Triclinic LuAsSSe3 from first principles

This crystal was derived from InAsSSe3 (P1) by replacing In by Lu.

How was it computed?
The geometry is from PBEsol (our DFT code, 420 eV cutoff). Values from AM05 (VASP) follow a separate relaxation.

Computing times, on virtual CPUs of a shared AMD EPYC server
Method | k-points | One run
PBEsol (our DFT code) | 5×5×5 | 50 s on 1 CPU
AM05 (VASP) | 5×5×5 | not given
One run is the wall time to compute the 6-atom cell from scratch, at fixed geometry with those k-points, plus any analysis of its bands, orbitals and charges, which differs between methods.

An atom moved by 1.5 Å as the cell relaxed, so its bonds may not be those that it was built with. The cell's proportions changed by 73% as it relaxed. A machine-learned potential finds that this structure, once disturbed, distorts and gains at least 22 meV per atom. The formation energy's elemental references include the S8 molecule.

What does the calculation predict?
Property | PBEsol | AM05
Formation energy (eV/atom) | −0.640 | −0.608
Volume per atom (Å³) | 22.82 | 23.65
Bulk modulus (GPa) | 38 | n/a
Shear modulus (GPa) | 22 | n/a
Debye temperature from elasticity (K) | 218 | n/a
Highest TO phonon at Γ (cm⁻¹) | 347 | n/a

It has no band gap in PBEsol. r2SCAN in the program VASP has no result, as its relaxation didn't settle in 14 steps. TM in the program VASP has no result, as its relaxation didn't settle in 14 steps.

What is known of its stability?
At 0 K, PBEsol finds no imaginary vibration at the zone centre.

Where are the atoms?
The crystal is triclinic (P1). Its primitive cell in POSCAR format:
LuAsSSe3
1.0
6.9807 -0.0525 -0.1803
-0.1611 5.6651 0.0933
-3.3893 -2.7485 3.5074
S As Se Lu
1 1 3 1
Direct
0.7264 0.2581 0.0549
0.7424 0.2441 0.4589
0.0738 0.0646 0.7534
0.3352 0.7969 0.0539
0.6766 0.6617 0.7337
0.2184 0.2131 0.4375

Lu has 2 S at 2.82 to 2.93 and 6 Se at 2.89 to 3.04 Å; As has 1 S at 2.23 and 3 Se at 2.40 to 2.47 Å.